Relaxed structures: AuCu3

Shear strain was applied to AuCu3 between [001] and [110]. The strain is the decrease of the right angle between them, in hundredths of a radian. Only the atoms relaxed in the strained cells.

AuCu3 (Pm-3m), relaxed in vdW-DF3-opt2 (Quantum ESPRESSO):
{"group": "Pm-3m", "cell": {"a": 3.736}, "sites": [["Au", "1a", 0, 0, 0], ["Cu", "3c", 0, 0.5, 0.5]]}

AuCu3 (Pm-3m), relaxed in MS2 (VASP):
{"group": "Pm-3m", "cell": {"a": 3.696}, "sites": [["Au", "1a", 0, 0, 0], ["Cu", "3c", 0, 0.5, 0.5]]}

AuCu3 (Pm-3m), +1.2% shear strain between [001] and [110], relaxed in r2SCAN (VASP):
{"group": "C2/m", "cell": {"a": 5.285, "b": 5.285, "c": 3.737, "beta": 90.69}, "sites": [["Au", "2a", 0, 0, 0], ["Cu", "2b", 0, 0.5, 0], ["Cu", "4f", 0.25, 0.25, 0.5]]}

AuCu3 (Pm-3m), +1.2% shear strain between [001] and [110], relaxed in PBEsol (GPAW):
{"group": "C2/m", "cell": {"a": 5.275, "b": 5.275, "c": 3.73, "beta": 90.69}, "sites": [["Au", "2a", 0, 0, 0], ["Cu", "2b", 0, 0.5, 0], ["Cu", "4f", 0.25, 0.25, 0.5]]}

AuCu3 (Pm-3m), +1.2% shear strain between [001] and [110], relaxed in vdW-DF3-opt2 (Quantum ESPRESSO):
{"group": "C2/m", "cell": {"a": 5.284, "b": 5.283, "c": 3.736, "beta": 90.69}, "sites": [["Au", "2a", 0, 0, 0], ["Cu", "2b", 0, 0.5, 0], ["Cu", "4f", 0.25, 0.25, 0.5]]}

AuCu3 (Pm-3m), +2.4% shear strain between [001] and [110], relaxed in r2SCAN (VASP):
{"group": "C2/m", "cell": {"a": 5.285, "b": 5.285, "c": 3.737, "beta": 91.38}, "sites": [["Au", "2a", 0, 0, 0], ["Cu", "2b", 0, 0.5, 0], ["Cu", "4f", 0.25, 0.25, 0.5]]}

AuCu3 (Pm-3m), +2.4% shear strain between [001] and [110], relaxed in PBEsol (GPAW):
{"group": "C2/m", "cell": {"a": 5.275, "b": 5.275, "c": 3.73, "beta": 91.38}, "sites": [["Au", "2a", 0, 0, 0], ["Cu", "2b", 0, 0.5, 0], ["Cu", "4f", 0.25, 0.25, 0.5]]}

AuCu3 (Pm-3m), +2.4% shear strain between [001] and [110], relaxed in vdW-DF3-opt2 (Quantum ESPRESSO):
{"group": "C2/m", "cell": {"a": 5.284, "b": 5.283, "c": 3.736, "beta": 91.38}, "sites": [["Au", "2a", 0, 0, 0], ["Cu", "2b", 0, 0.5, 0], ["Cu", "4f", 0.25, 0.25, 0.5]]}

AuCu3 (Pm-3m), +3.6% shear strain between [001] and [110], relaxed in r2SCAN (VASP):
{"group": "C2/m", "cell": {"a": 5.285, "b": 5.285, "c": 3.737, "beta": 92.06}, "sites": [["Au", "2a", 0, 0, 0], ["Cu", "2b", 0, 0.5, 0], ["Cu", "4f", 0.25, 0.25, 0.5]]}

AuCu3 (Pm-3m), +3.6% shear strain between [001] and [110], relaxed in PBEsol (GPAW):
{"group": "C2/m", "cell": {"a": 5.276, "b": 5.275, "c": 3.731, "beta": 92.06}, "sites": [["Au", "2a", 0, 0, 0], ["Cu", "2b", 0, 0.5, 0], ["Cu", "4f", 0.25, 0.25, 0.5]]}

AuCu3 (Pm-3m), +3.6% shear strain between [001] and [110], relaxed in vdW-DF3-opt2 (Quantum ESPRESSO):
{"group": "C2/m", "cell": {"a": 5.284, "b": 5.283, "c": 3.737, "beta": 92.06}, "sites": [["Au", "2a", 0, 0, 0], ["Cu", "2b", 0, 0.5, 0], ["Cu", "4f", 0.25, 0.25, 0.5]]}

AuCu3 (Pm-3m), +3.6% shear strain between [001] and [110], relaxed in MS2 (VASP):
{"group": "C2/m", "cell": {"a": 5.228, "b": 5.227, "c": 3.697, "beta": 92.06}, "sites": [["Au", "2a", 0, 0, 0], ["Cu", "2b", 0, 0.5, 0], ["Cu", "4f", 0.25, 0.25, 0.5]]}
